Relaxed structures: MoReS4

Hydrostatic pressure was applied to MoReS4. The atoms and the lattice relaxed at each pressure.

MoReS4 (P-6m2), at 0.5 GPa, relaxed in PBE+D3(BJ) (GPAW):
{"group": "P-6m2", "cell": {"a": 3.131, "c": 11.871}, "sites": [["Mo", "1e", "2/3", "1/3", 0], ["Re", "1d", "1/3", "2/3", 0.5], ["S", "2h", "1/3", "2/3", 0.1326], ["S", "2i", "2/3", "1/3", 0.3674]]}

MoReS4 (P-6m2), at 1 GPa, relaxed in PBE+D3(BJ) (GPAW):
{"group": "P-6m2", "cell": {"a": 3.124, "c": 11.814}, "sites": [["Mo", "1e", "2/3", "1/3", 0], ["Re", "1d", "1/3", "2/3", 0.5], ["S", "2h", "1/3", "2/3", 0.1334], ["S", "2i", "2/3", "1/3", 0.3666]]}

MoReS4 (P-6m2), at 1.5 GPa, relaxed in PBE+D3(BJ) (GPAW):
{"group": "P-6m2", "cell": {"a": 3.118, "c": 11.766}, "sites": [["Mo", "1e", "2/3", "1/3", 0], ["Re", "1d", "1/3", "2/3", 0.5], ["S", "2h", "1/3", "2/3", 0.134], ["S", "2i", "2/3", "1/3", 0.3658]]}
